W3Co3SnGeSi2 (Pm)

This crystal was modelled from Mo3Co3Ge2Si2 (Pm; itself made from Co3Ge2 by substitution) by replacing 50% of the Ge by Sn in an ordered pattern, then replacing Mo by W.

Structure relaxed by PBEsol in a DFT program. Also run on that structure: r2SCAN. Relaxed separately: the machine-learned potential PET-OMat-S.

Computing times, on virtual CPUs of a shared Intel Xeon (Granite Rapids) server
Method | k-points | One run
PBEsol | 5×8×4 | 1.7 min on 2 CPUs
r2SCAN | 5×8×4 | 1.8 min on 1 CPU
PET-OMat-S | n/a | under 1 s on 1 CPU
One run is the wall time to compute the 10-atom cell from scratch, at fixed geometry with those k-points, plus any analysis of its bands, orbitals and charges, which differs between methods.

The properties listed below are for a state with no moment on Co. The density of states is a broadened average over interpolated bands, and can be 20% or more from the value at the Fermi level itself.

Monoclinic, Pm (No. 6), with a = 5.971 Å, b = 3.479 Å, c = 6.906 Å, β = 91.8°
Si 1b (0.491, 1/2, 0.818), 1a (0.548, 0, 0.314)
Co 1a (0.727, 0, 0.723), 1a (0.447, 0, 0.002), 1b (0.558, 1/2, 0.502)
Sn 1a (0.044, 0, 0.958)
Ge 1b (0.934, 1/2, 0.523)
W 1a (0.272, 0, 0.596), 1b (0.219, 1/2, 0.258), 1b (0.758, 1/2, 0.140)

Formation energy (eV/atom): PBEsol gives −0.040, PET-OMat-S gives 0.007
Volume per atom (Å³): PBEsol gives 14.34, PET-OMat-S gives 14.79
Bulk modulus (GPa): PET-OMat-S gives 184
Density of states at E_F (states/eV per atom): PBEsol gives 0.64, r2SCAN gives 0.56

It has no band gap in PBEsol, and the states at the Fermi level are mainly Co d and W d.

At 0 K, PET-OMat-S finds no imaginary vibration in a supercell of 80 atoms.